Relaxed structures: GdVO4

A uniaxial stress strained GdVO4 along [110]. Positive strain is tensile. The atoms and the rest of the lattice relaxed, so that the only stress is the imposed one.

GdVO4 (P4/nbm), spin-polarized, relaxed in HISS:
{"group": "P4/nbm", "origin": 2, "cell": {"a": 5.516, "c": 4.717}, "sites": [["Gd", "2a", 0.25, 0.25, 0], ["O", "8m", 0.0836, 0.5836, 0.266], ["V", "2d", 0.25, 0.75, 0.5]]}

GdVO4 (P4/nbm), -1% uniaxial strain along [110], spin-polarized, relaxed in PBEsol:
{"group": "Cmme", "cell": {"a": 7.672, "b": 7.773, "c": 4.75}, "sites": [["Gd", "4a", 0.25, 0, 0], ["O", "8m", 0, 0.0801, 0.7363], ["O", "8n", 0.1706, 0.25, 0.2629], ["V", "4g", 0, 0.25, 0.5005]]}

GdVO4 (P4/nbm), -1% uniaxial strain along [110], spin-polarized, relaxed in r2SCAN:
{"group": "Cmme", "cell": {"a": 7.731, "b": 7.833, "c": 4.767}, "sites": [["Gd", "4a", 0.25, 0, 0], ["O", "8m", 0, 0.0815, 0.7353], ["O", "8n", 0.1692, 0.25, 0.264], ["V", "4g", 0, 0.25, 0.5005]]}

GdVO4 (P4/nbm), -1% uniaxial strain along [110], spin-polarized, relaxed in HSE06:
{"group": "Cmme", "cell": {"a": 7.75, "b": 7.853, "c": 4.747}, "sites": [["Gd", "4a", 0.25, 0, 0], ["O", "8m", 0, 0.0832, 0.7342], ["O", "8n", 0.1675, 0.25, 0.2652], ["V", "4g", 0, 0.25, 0.5005]]}

GdVO4 (P4/nbm), -1% uniaxial strain along [110], spin-polarized, relaxed in HISS:
{"group": "Cmme", "cell": {"a": 7.722, "b": 7.824, "c": 4.732}, "sites": [["Gd", "4a", 0.25, 0, 0], ["O", "8m", 0, 0.0836, 0.7335], ["O", "8n", 0.1671, 0.25, 0.2659], ["V", "4g", 0, 0.25, 0.5004]]}

GdVO4 (P4/nbm), -2% uniaxial strain along [110], spin-polarized, relaxed in PBEsol:
{"group": "Cmme", "cell": {"a": 7.594, "b": 7.798, "c": 4.765}, "sites": [["Gd", "4a", 0.25, 0, 0], ["O", "8m", 0, 0.0801, 0.7356], ["O", "8n", 0.1714, 0.25, 0.2628], ["V", "4g", 0, 0.25, 0.5011]]}

GdVO4 (P4/nbm), -2% uniaxial strain along [110], spin-polarized, relaxed in r2SCAN:
{"group": "Cmme", "cell": {"a": 7.653, "b": 7.858, "c": 4.781}, "sites": [["Gd", "4a", 0.25, 0, 0], ["O", "8m", 0, 0.0814, 0.7345], ["O", "8n", 0.17, 0.25, 0.2639], ["V", "4g", 0, 0.25, 0.501]]}

GdVO4 (P4/nbm), -2% uniaxial strain along [110], spin-polarized, relaxed in HSE06:
{"group": "Cmme", "cell": {"a": 7.672, "b": 7.878, "c": 4.761}, "sites": [["Gd", "4a", 0.25, 0, 0], ["O", "8m", 0, 0.0832, 0.7336], ["O", "8n", 0.1682, 0.25, 0.2652], ["V", "4g", 0, 0.25, 0.501]]}

GdVO4 (P4/nbm), -2% uniaxial strain along [110], spin-polarized, relaxed in HISS:
{"group": "Cmme", "cell": {"a": 7.644, "b": 7.848, "c": 4.746}, "sites": [["Gd", "4a", 0.25, 0, 0], ["O", "8m", 0, 0.0836, 0.7328], ["O", "8n", 0.1678, 0.25, 0.2658], ["V", "4g", 0, 0.25, 0.5009]]}

GdVO4 (P4/nbm), -3% uniaxial strain along [110], spin-polarized, relaxed in PBEsol:
{"group": "Cmme", "cell": {"a": 7.517, "b": 7.824, "c": 4.78}, "sites": [["Gd", "4a", 0.25, 0, 0], ["O", "8m", 0, 0.08, 0.7347], ["O", "8n", 0.1722, 0.25, 0.2627], ["V", "4g", 0, 0.25, 0.5017]]}

GdVO4 (P4/nbm), -3% uniaxial strain along [110], spin-polarized, relaxed in r2SCAN:
{"group": "Cmme", "cell": {"a": 7.575, "b": 7.883, "c": 4.795}, "sites": [["Gd", "4a", 0.25, 0, 0], ["O", "8m", 0, 0.0814, 0.7338], ["O", "8n", 0.1708, 0.25, 0.2639], ["V", "4g", 0, 0.25, 0.5016]]}

GdVO4 (P4/nbm), -3% uniaxial strain along [110], spin-polarized, relaxed in HSE06:
{"group": "Cmme", "cell": {"a": 7.593, "b": 7.904, "c": 4.775}, "sites": [["Gd", "4a", 0.25, 0, 0], ["O", "8m", 0, 0.0831, 0.7329], ["O", "8n", 0.169, 0.25, 0.2652], ["V", "4g", 0, 0.25, 0.5015]]}

GdVO4 (P4/nbm), -3% uniaxial strain along [110], spin-polarized, relaxed in HISS:
{"group": "Cmme", "cell": {"a": 7.566, "b": 7.873, "c": 4.76}, "sites": [["Gd", "4a", 0.25, 0, 0], ["O", "8m", 0, 0.0835, 0.7321], ["O", "8n", 0.1686, 0.25, 0.2658], ["V", "4g", 0, 0.25, 0.5014]]}

GdVO4 (P4/nbm), -3% uniaxial strain along [110], other dimensions held, spin-polarized, relaxed in PBEsol:
{"group": "Cmme", "cell": {"a": 7.517, "b": 7.749, "c": 4.736}, "sites": [["Gd", "4a", 0.25, 0, 0], ["O", "8m", 0, 0.0789, 0.7356], ["O", "8n", 0.1727, 0.25, 0.262], ["V", "4g", 0, 0.25, 0.5012]]}

GdVO4 (P4/nbm), -3% uniaxial strain along [110], other dimensions held, spin-polarized, relaxed in r2SCAN:
{"group": "Cmme", "cell": {"a": 7.575, "b": 7.809, "c": 4.752}, "sites": [["Gd", "4a", 0.25, 0, 0], ["O", "8m", 0, 0.0804, 0.7346], ["O", "8n", 0.1713, 0.25, 0.2631], ["V", "4g", 0, 0.25, 0.5011]]}

GdVO4 (P4/nbm), -3% uniaxial strain along [110], other dimensions held, spin-polarized, relaxed in HSE06:
{"group": "Cmme", "cell": {"a": 7.593, "b": 7.828, "c": 4.734}, "sites": [["Gd", "4a", 0.25, 0, 0], ["O", "8m", 0, 0.0821, 0.7338], ["O", "8n", 0.1695, 0.25, 0.2643], ["V", "4g", 0, 0.25, 0.5011]]}

GdVO4 (P4/nbm), -3% uniaxial strain along [110], other dimensions held, spin-polarized, relaxed in HISS:
{"group": "Cmme", "cell": {"a": 7.566, "b": 7.8, "c": 4.718}, "sites": [["Gd", "4a", 0.25, 0, 0], ["O", "8m", 0, 0.0825, 0.733], ["O", "8n", 0.1691, 0.25, 0.265], ["V", "4g", 0, 0.25, 0.501]]}
